Relaxed structures: Hf2TiS4Se2

Biaxial strain was applied to Hf2TiS4Se2 in the (001) plane. Positive strain is tensile. Indices refer to the conventional cell of the ordered crystal (Cm). The atoms and the rest of the lattice relaxed, so that the only stress is the imposed one.

Hf2TiS4Se2 (Cm), relaxed in HSE06+D3 (VASP):
{"group": "Cm", "cell": {"a": 18.605, "b": 3.588, "c": 6.094, "beta": 90.21}, "sites": [["Hf", "2a", 0.002, 0, 0.0117], ["Hf", "2a", 0.3299, 0, 0.007], ["S", "2a", 0.1159, 0, 0.2299], ["S", "2a", 0.2175, 0, 0.7798], ["S", "2a", 0.2738, 0.5, 0.2382], ["S", "2a", 0.4445, 0, 0.2394], ["Se", "2a", 0.0608, 0.5, 0.7464], ["Se", "2a", 0.388, 0.5, 0.7422], ["Ti", "2a", 0.1675, 0.5, 0.0054]]}

Hf2TiS4Se2 (Cm), relaxed in r2SCAN+D3(BJ) (VASP):
{"group": "Cm", "cell": {"a": 18.649, "b": 3.599, "c": 5.942, "beta": 90.07}, "sites": [["Hf", "2a", 0.002, 0, 0.0113], ["Hf", "2a", 0.3297, 0, 0.0089], ["S", "2a", 0.1153, 0, 0.2358], ["S", "2a", 0.2184, 0, 0.7731], ["S", "2a", 0.2739, 0.5, 0.2456], ["S", "2a", 0.4447, 0, 0.2444], ["Se", "2a", 0.0607, 0.5, 0.7387], ["Se", "2a", 0.3879, 0.5, 0.7371], ["Ti", "2a", 0.1674, 0.5, 0.005]]}

Hf2TiS4Se2 (Cm), -0.5% biaxial strain in the (001) plane, relaxed in HSE06+D3 (VASP):
{"group": "Cm", "cell": {"a": 18.512, "b": 3.571, "c": 6.105, "beta": 90.2}, "sites": [["Hf", "2a", 0.002, 0, 0.0113], ["Hf", "2a", 0.3299, 0, 0.0073], ["S", "2a", 0.1159, 0, 0.2306], ["S", "2a", 0.2176, 0, 0.7791], ["S", "2a", 0.2738, 0.5, 0.2391], ["S", "2a", 0.4446, 0, 0.2404], ["Se", "2a", 0.0608, 0.5, 0.7454], ["Se", "2a", 0.388, 0.5, 0.7415], ["Ti", "2a", 0.1675, 0.5, 0.0053]]}

Hf2TiS4Se2 (Cm), -0.5% biaxial strain in the (001) plane, relaxed in rev-vdW-DF2 (VASP):
{"group": "Cm", "cell": {"a": 18.507, "b": 3.572, "c": 5.927, "beta": 90.1}, "sites": [["Hf", "2a", 0.002, 0, 0.0119], ["Hf", "2a", 0.3294, 0, 0.0097], ["S", "2a", 0.1157, 0, 0.2404], ["S", "2a", 0.2182, 0, 0.768], ["S", "2a", 0.2738, 0.5, 0.2513], ["S", "2a", 0.4447, 0, 0.2506], ["Se", "2a", 0.0608, 0.5, 0.7323], ["Se", "2a", 0.3881, 0.5, 0.731], ["Ti", "2a", 0.1673, 0.5, 0.0047]]}

Hf2TiS4Se2 (Cm), -0.5% biaxial strain in the (001) plane, relaxed in r2SCAN+D3(BJ) (VASP):
{"group": "Cm", "cell": {"a": 18.557, "b": 3.581, "c": 5.956, "beta": 90.08}, "sites": [["Hf", "2a", 0.002, 0, 0.0111], ["Hf", "2a", 0.3297, 0, 0.0091], ["S", "2a", 0.1153, 0, 0.2363], ["S", "2a", 0.2184, 0, 0.7724], ["S", "2a", 0.2739, 0.5, 0.2464], ["S", "2a", 0.4447, 0, 0.2453], ["Se", "2a", 0.0607, 0.5, 0.738], ["Se", "2a", 0.3879, 0.5, 0.7365], ["Ti", "2a", 0.1674, 0.5, 0.0048]]}

Hf2TiS4Se2 (Cm), +0.5% biaxial strain in the (001) plane, relaxed in HSE06+D3 (VASP):
{"group": "Cm", "cell": {"a": 18.698, "b": 3.606, "c": 6.082, "beta": 90.2}, "sites": [["Hf", "2a", 0.002, 0, 0.012], ["Hf", "2a", 0.3298, 0, 0.0068], ["S", "2a", 0.1158, 0, 0.2293], ["S", "2a", 0.2175, 0, 0.7805], ["S", "2a", 0.2739, 0.5, 0.2373], ["S", "2a", 0.4445, 0, 0.2385], ["Se", "2a", 0.0608, 0.5, 0.7472], ["Se", "2a", 0.3881, 0.5, 0.7429], ["Ti", "2a", 0.1675, 0.5, 0.0055]]}

Hf2TiS4Se2 (Cm), +0.5% biaxial strain in the (001) plane, relaxed in rev-vdW-DF2 (VASP):
{"group": "Cm", "cell": {"a": 18.693, "b": 3.608, "c": 5.901, "beta": 90.11}, "sites": [["Hf", "2a", 0.0021, 0, 0.0127], ["Hf", "2a", 0.3294, 0, 0.0091], ["S", "2a", 0.1157, 0, 0.2393], ["S", "2a", 0.2181, 0, 0.7693], ["S", "2a", 0.2739, 0.5, 0.2495], ["S", "2a", 0.4446, 0, 0.2487], ["Se", "2a", 0.0608, 0.5, 0.734], ["Se", "2a", 0.3881, 0.5, 0.7324], ["Ti", "2a", 0.1674, 0.5, 0.0051]]}

Hf2TiS4Se2 (Cm), +0.5% biaxial strain in the (001) plane, relaxed in r2SCAN+D3(BJ) (VASP):
{"group": "Cm", "cell": {"a": 18.744, "b": 3.617, "c": 5.93, "beta": 90.1}, "sites": [["Hf", "2a", 0.002, 0, 0.0118], ["Hf", "2a", 0.3296, 0, 0.0085], ["S", "2a", 0.1153, 0, 0.2352], ["S", "2a", 0.2183, 0, 0.7737], ["S", "2a", 0.274, 0.5, 0.2447], ["S", "2a", 0.4446, 0, 0.2436], ["Se", "2a", 0.0607, 0.5, 0.7397], ["Se", "2a", 0.3879, 0.5, 0.7378], ["Ti", "2a", 0.1675, 0.5, 0.0051]]}

Hf2TiS4Se2 (Cm), +1% biaxial strain in the (001) plane, relaxed in HSE06+D3 (VASP):
{"group": "Cm", "cell": {"a": 18.791, "b": 3.624, "c": 6.07, "beta": 90.2}, "sites": [["Hf", "2a", 0.0021, 0, 0.0123], ["Hf", "2a", 0.3298, 0, 0.0065], ["S", "2a", 0.1158, 0, 0.2287], ["S", "2a", 0.2175, 0, 0.7813], ["S", "2a", 0.2739, 0.5, 0.2364], ["S", "2a", 0.4445, 0, 0.2375], ["Se", "2a", 0.0608, 0.5, 0.7481], ["Se", "2a", 0.3881, 0.5, 0.7436], ["Ti", "2a", 0.1675, 0.5, 0.0057]]}

Hf2TiS4Se2 (Cm), +1% biaxial strain in the (001) plane, relaxed in rev-vdW-DF2 (VASP):
{"group": "Cm", "cell": {"a": 18.786, "b": 3.626, "c": 5.888, "beta": 90.12}, "sites": [["Hf", "2a", 0.0021, 0, 0.0131], ["Hf", "2a", 0.3293, 0, 0.0088], ["S", "2a", 0.1156, 0, 0.2387], ["S", "2a", 0.2181, 0, 0.77], ["S", "2a", 0.2739, 0.5, 0.2486], ["S", "2a", 0.4446, 0, 0.2477], ["Se", "2a", 0.0608, 0.5, 0.7348], ["Se", "2a", 0.3881, 0.5, 0.7331], ["Ti", "2a", 0.1674, 0.5, 0.0053]]}

Hf2TiS4Se2 (Cm), +1% biaxial strain in the (001) plane, relaxed in r2SCAN+D3(BJ) (VASP):
{"group": "Cm", "cell": {"a": 18.837, "b": 3.635, "c": 5.915, "beta": 90.11}, "sites": [["Hf", "2a", 0.0021, 0, 0.0121], ["Hf", "2a", 0.3296, 0, 0.0083], ["S", "2a", 0.1153, 0, 0.2346], ["S", "2a", 0.2183, 0, 0.7743], ["S", "2a", 0.274, 0.5, 0.2439], ["S", "2a", 0.4446, 0, 0.2427], ["Se", "2a", 0.0606, 0.5, 0.7404], ["Se", "2a", 0.3879, 0.5, 0.7384], ["Ti", "2a", 0.1675, 0.5, 0.0053]]}

Hf2TiS4Se2 (Cm), +1% biaxial strain in the (001) plane, other dimensions held, relaxed in HSE06+D3 (VASP):
{"group": "Cm", "cell": {"a": 18.791, "b": 3.624, "c": 6.094, "beta": 90.2}, "sites": [["Hf", "2a", 0.0021, 0, 0.0122], ["Hf", "2a", 0.3298, 0, 0.0064], ["S", "2a", 0.1158, 0, 0.2279], ["S", "2a", 0.2175, 0, 0.7822], ["S", "2a", 0.2739, 0.5, 0.2355], ["S", "2a", 0.4445, 0, 0.2366], ["Se", "2a", 0.0608, 0.5, 0.749], ["Se", "2a", 0.3881, 0.5, 0.7444], ["Ti", "2a", 0.1675, 0.5, 0.0058]]}

Hf2TiS4Se2 (Cm), +1% biaxial strain in the (001) plane, other dimensions held, relaxed in rev-vdW-DF2 (VASP):
{"group": "Cm", "cell": {"a": 18.786, "b": 3.626, "c": 5.914, "beta": 90.1}, "sites": [["Hf", "2a", 0.0021, 0, 0.013], ["Hf", "2a", 0.3294, 0, 0.0087], ["S", "2a", 0.1156, 0, 0.2378], ["S", "2a", 0.2181, 0, 0.771], ["S", "2a", 0.2739, 0.5, 0.2476], ["S", "2a", 0.4446, 0, 0.2468], ["Se", "2a", 0.0608, 0.5, 0.7359], ["Se", "2a", 0.3882, 0.5, 0.7339], ["Ti", "2a", 0.1674, 0.5, 0.0053]]}

Hf2TiS4Se2 (Cm), +1% biaxial strain in the (001) plane, other dimensions held, relaxed in r2SCAN+D3(BJ) (VASP):
{"group": "Cm", "cell": {"a": 18.837, "b": 3.635, "c": 5.944, "beta": 90.09}, "sites": [["Hf", "2a", 0.0019, 0, 0.0121], ["Hf", "2a", 0.3295, 0, 0.0082], ["S", "2a", 0.1153, 0, 0.2336], ["S", "2a", 0.2184, 0, 0.7753], ["S", "2a", 0.2741, 0.5, 0.2427], ["S", "2a", 0.4447, 0, 0.2418], ["Se", "2a", 0.0608, 0.5, 0.7416], ["Se", "2a", 0.3881, 0.5, 0.7394], ["Ti", "2a", 0.1673, 0.5, 0.0052]]}
